Relaxed structures: YRh2

The amount of La in YRh2 was varied, by putting it in place of one Y atom in cells of 24 and 12 atoms. In each cell the atoms and the lattice relaxed.

La substituting for Y in YRh2 (Fd-3m), 12.5% La, relaxed in PBEsol (VASP):
{"group": "P-43m", "cell": {"a": 7.462}, "sites": [["La", "1a", 0, 0, 0], ["Rh", "4e", 0.3757, 0.3757, 0.3757], ["Rh", "12i", 0.1267, 0.1267, 0.3779], ["Y", "3c", 0, 0.5, 0.5], ["Y", "4e", 0.2509, 0.2509, 0.7491]]}

La substituting for Y in YRh2 (Fd-3m), 25% La, relaxed in PBEsol (VASP):
{"group": "P-4m2", "cell": {"a": 5.282, "c": 7.499}, "sites": [["La", "1a", 0, 0, 0], ["Rh", "4j", 0, 0.2519, 0.6215], ["Rh", "4k", 0.2523, 0.5, 0.8718], ["Y", "1c", 0.5, 0.5, 0.5], ["Y", "2g", 0, 0.5, 0.252]]}
